Relaxed structures: In7NP6

One point defect at a time was put into In7NP6: P vacancy (site 2 of 3); P-on-In antisite (site 4 of 4). The perfect cell has 28 atoms. Its lattice was held, and the atoms relaxed.

In7NP6 (Imm2), relaxed in r2SCAN:
{"group": "Imm2", "cell": {"a": 4.084, "b": 28.744, "c": 5.738}, "sites": [["In", "2b", 0, 0.5, 0.9386], ["In", "4d", 0, 0.061, 0.0117], ["In", "4d", 0, 0.2113, 0.0112], ["In", "4d", 0, 0.3593, 0.0123], ["N", "2a", 0, 0, 0.2424], ["P", "4d", 0, 0.1368, 0.2511], ["P", "4d", 0, 0.2856, 0.2534], ["P", "4d", 0, 0.4346, 0.2449]]}

A neutral P vacancy (site 2 of 3) in In7NP6 (Imm2), 28-atom cell, relaxed in r2SCAN:
27
Lattice="-4.0843 0 -5.7385 -4.0843 0 5.7385 -2.0422 14.3719 -2.8692" pbc="T T T"
In -4.083 1.779 -5.702
In -4.097 6.105 -5.734
In -4.092 10.344 -5.639
N -4.081 0.028 -4.383
P -4.083 12.549 -4.353
P -4.084 3.967 -4.339
P -4.087 8.21 -4.264
P -8.166 12.509 -4.333
In -6.237 4.185 -2.975
In -6.117 12.564 -2.794
In -2.048 12.617 -2.802
In -6.091 8.243 -2.717
In -2.09 8.267 -2.706
P -6.172 1.988 -1.576
P -1.969 2.024 -1.602
P -6.108 10.413 -1.376
P -2.065 10.446 -1.386
P -6.02 6.099 -1.299
P -2.184 6.127 -1.28
In -4.057 1.587 -0.192
In -4.081 10.269 0.159
In -4.109 5.748 0.493
N -4.068 0.039 1.326
P -4.094 8.125 1.576
In -6.123 0.046 2.449
In -2.024 0.018 2.466
In -6.017 4.238 2.764

A neutral P-on-In antisite (site 4 of 4) in In7NP6 (Imm2), 28-atom cell, relaxed in r2SCAN:
28
Lattice="-4.0843 0 -5.7385 -4.0843 0 5.7385 -2.0422 14.3719 -2.8692" pbc="T T T"
In -4.091 6.122 -5.7
In -4.194 1.718 -5.568
N -4.775 0 -4.522
P -3.998 12.706 -4.524
P -4.062 8.311 -4.366
P -4.123 3.967 -4.314
P -8.21 12.486 -4.176
In -6.061 8.317 -2.816
In -2.049 8.25 -2.831
In -6.062 12.665 -2.825
In -6.088 4.023 -2.715
In -2.152 12.654 -2.698
P -1.956 1.665 -1.655
P -2.02 6.061 -1.497
P -6.089 6.187 -1.392
P -2.081 10.405 -1.444
P -6.023 10.486 -1.449
P -6.168 1.886 -1.307
In -4.02 1.707 0.044
In -8.149 10.467 -0.038
In -4.019 6.055 0.053
In -4.046 10.349 0.154
P -3.981 3.886 1.42
P -4.047 8.185 1.477
N -4.183 0 1.687
P -5.741 0 2.419
In -2.121 0 2.711
In -6.106 3.904 2.832
